Relaxed structures: Co2Pt3Pd2

In Co2Pt3Pd2, the spins of the Co atoms were started parallel, alternating in sign from one plane of Co to the next, or absent. Indices refer to the conventional cell of the ordered crystal (C2/m). The atoms, the lattice and the sizes of the moments relaxed in each state.

Co2Pt3Pd2 (C2/m), spins alternating (010) planes, relaxed in PBEsol (GPAW):
{"group": "C2/m", "cell": {"a": 8.449, "b": 3.804, "c": 6.088, "beta": 98.97}, "sites": [["Co", "4i", 0.2146, 0.5, 0.1444], ["Pd", "4i", 0.1433, 0, 0.4294], ["Pt", "2a", 0, 0, 0], ["Pt", "4i", 0.0772, 0.5, 0.7304]]}

Co2Pt3Pd2 (C2/m), no spin, relaxed in PBEsol (GPAW):
{"group": "C2/m", "cell": {"a": 8.375, "b": 3.794, "c": 6.051, "beta": 98.94}, "sites": [["Co", "4i", 0.2183, 0.5, 0.1321], ["Pd", "4i", 0.1447, 0, 0.4304], ["Pt", "2a", 0, 0, 0], ["Pt", "4i", 0.0746, 0.5, 0.728]]}
